Relaxed structures: Sr3Al2O6

In Sr3Al2O6, every Al atom was replaced by Sc or Ga. Each began in the structure of Sr3Al2O6, and the atoms and the lattice relaxed within its symmetry.

Sr3Al2O6 (I4/mmm), relaxed in LDA (VASP):
{"group": "I4/mmm", "cell": {"a": 3.711, "c": 19.872}, "sites": [["Al", "4e", 0, 0, 0.3963], ["O", "4e", 0, 0, 0.3062], ["O", "8g", 0, 0.5, 0.0855], ["Sr", "2a", 0, 0, 0], ["Sr", "4e", 0, 0, 0.1827]]}

Sr3Al2O6 (I4/mmm), relaxed in optPBE-vdW (VASP):
{"group": "I4/mmm", "cell": {"a": 3.79, "c": 20.365}, "sites": [["Al", "4e", 0, 0, 0.3959], ["O", "4e", 0, 0, 0.3068], ["O", "8g", 0, 0.5, 0.0857], ["Sr", "2a", 0, 0, 0], ["Sr", "4e", 0, 0, 0.1828]]}

Sr3Al2O6 (I4/mmm), relaxed in r2SCAN+rVV10 (our DFT code):
{"group": "I4/mmm", "cell": {"a": 3.74, "c": 20.093}, "sites": [["Al", "4e", 0, 0, 0.3961], ["O", "4e", 0, 0, 0.3068], ["O", "8g", 0, 0.5, 0.0857], ["Sr", "2a", 0, 0, 0], ["Sr", "4e", 0, 0, 0.1827]]}

Sr3Sc2O6 (I4/mmm), relaxed in r2SCAN (our DFT code):
{"group": "I4/mmm", "cell": {"a": 4.057, "c": 20.067}, "sites": [["O", "4e", 0, 0, 0.3013], ["O", "8g", 0, 0.5, 0.0826], ["Sc", "4e", 0, 0, 0.3986], ["Sr", "2a", 0, 0, 0], ["Sr", "4e", 0, 0, 0.1811]]}

Sr3Sc2O6 (I4/mmm), relaxed in optPBE-vdW (VASP):
{"group": "I4/mmm", "cell": {"a": 4.094, "c": 20.253}, "sites": [["O", "4e", 0, 0, 0.3013], ["O", "8g", 0, 0.5, 0.0826], ["Sc", "4e", 0, 0, 0.3986], ["Sr", "2a", 0, 0, 0], ["Sr", "4e", 0, 0, 0.1811]]}

Sr3Sc2O6 (I4/mmm), relaxed in r2SCAN+rVV10 (our DFT code):
{"group": "I4/mmm", "cell": {"a": 4.044, "c": 19.989}, "sites": [["O", "4e", 0, 0, 0.3012], ["O", "8g", 0, 0.5, 0.0823], ["Sc", "4e", 0, 0, 0.3988], ["Sr", "2a", 0, 0, 0], ["Sr", "4e", 0, 0, 0.181]]}

Sr3Ga2O6 (I4/mmm), relaxed in r2SCAN (our DFT code):
{"group": "I4/mmm", "cell": {"a": 3.851, "c": 20.17}, "sites": [["Ga", "4e", 0, 0, 0.3962], ["O", "4e", 0, 0, 0.3037], ["O", "8g", 0, 0.5, 0.0845], ["Sr", "2a", 0, 0, 0], ["Sr", "4e", 0, 0, 0.1817]]}

Sr3Ga2O6 (I4/mmm), relaxed in PBEsol (our DFT code):
{"group": "I4/mmm", "cell": {"a": 3.844, "c": 20.03}, "sites": [["Ga", "4e", 0, 0, 0.3961], ["O", "4e", 0, 0, 0.3029], ["O", "8g", 0, 0.5, 0.0842], ["Sr", "2a", 0, 0, 0], ["Sr", "4e", 0, 0, 0.1815]]}

Sr3Ga2O6 (I4/mmm), relaxed in LDA (VASP):
{"group": "I4/mmm", "cell": {"a": 3.807, "c": 19.872}, "sites": [["Ga", "4e", 0, 0, 0.3964], ["O", "4e", 0, 0, 0.3029], ["O", "8g", 0, 0.5, 0.0842], ["Sr", "2a", 0, 0, 0], ["Sr", "4e", 0, 0, 0.1816]]}

Sr3Ga2O6 (I4/mmm), relaxed in optPBE-vdW (VASP):
{"group": "I4/mmm", "cell": {"a": 3.907, "c": 20.369}, "sites": [["Ga", "4e", 0, 0, 0.3962], ["O", "4e", 0, 0, 0.3031], ["O", "8g", 0, 0.5, 0.0842], ["Sr", "2a", 0, 0, 0], ["Sr", "4e", 0, 0, 0.1816]]}

Sr3Ga2O6 (I4/mmm), relaxed in r2SCAN+rVV10 (our DFT code):
{"group": "I4/mmm", "cell": {"a": 3.839, "c": 20.084}, "sites": [["Ga", "4e", 0, 0, 0.3964], ["O", "4e", 0, 0, 0.3036], ["O", "8g", 0, 0.5, 0.0844], ["Sr", "2a", 0, 0, 0], ["Sr", "4e", 0, 0, 0.1817]]}

Sr3Sc2O6 (I4/mmm), held on the lattice of Sr3Al2O6, relaxed in r2SCAN (our DFT code):
{"group": "I4/mmm", "cell": {"a": 3.75, "c": 20.172}, "sites": [["O", "4e", 0, 0, 0.2994], ["O", "8g", 0, 0.5, 0.0792], ["Sc", "4e", 0, 0, 0.3969], ["Sr", "2a", 0, 0, 0], ["Sr", "4e", 0, 0, 0.1831]]}

Sr3Sc2O6 (I4/mmm), held on the lattice of Sr3Al2O6, relaxed in PBEsol (our DFT code):
{"group": "I4/mmm", "cell": {"a": 3.743, "c": 20.024}, "sites": [["O", "4e", 0, 0, 0.2992], ["O", "8g", 0, 0.5, 0.0789], ["Sc", "4e", 0, 0, 0.397], ["Sr", "2a", 0, 0, 0], ["Sr", "4e", 0, 0, 0.1829]]}

Sr3Sc2O6 (I4/mmm), held on the lattice of Sr3Al2O6, relaxed in optPBE-vdW (VASP):
{"group": "I4/mmm", "cell": {"a": 3.79, "c": 20.366}, "sites": [["O", "4e", 0, 0, 0.2995], ["O", "8g", 0, 0.5, 0.0792], ["Sc", "4e", 0, 0, 0.3971], ["Sr", "2a", 0, 0, 0], ["Sr", "4e", 0, 0, 0.1831]]}

Sr3Sc2O6 (I4/mmm), held on the lattice of Sr3Al2O6, relaxed in r2SCAN+rVV10 (our DFT code):
{"group": "I4/mmm", "cell": {"a": 3.74, "c": 20.093}, "sites": [["O", "4e", 0, 0, 0.2992], ["O", "8g", 0, 0.5, 0.0791], ["Sc", "4e", 0, 0, 0.3969], ["Sr", "2a", 0, 0, 0], ["Sr", "4e", 0, 0, 0.1829]]}
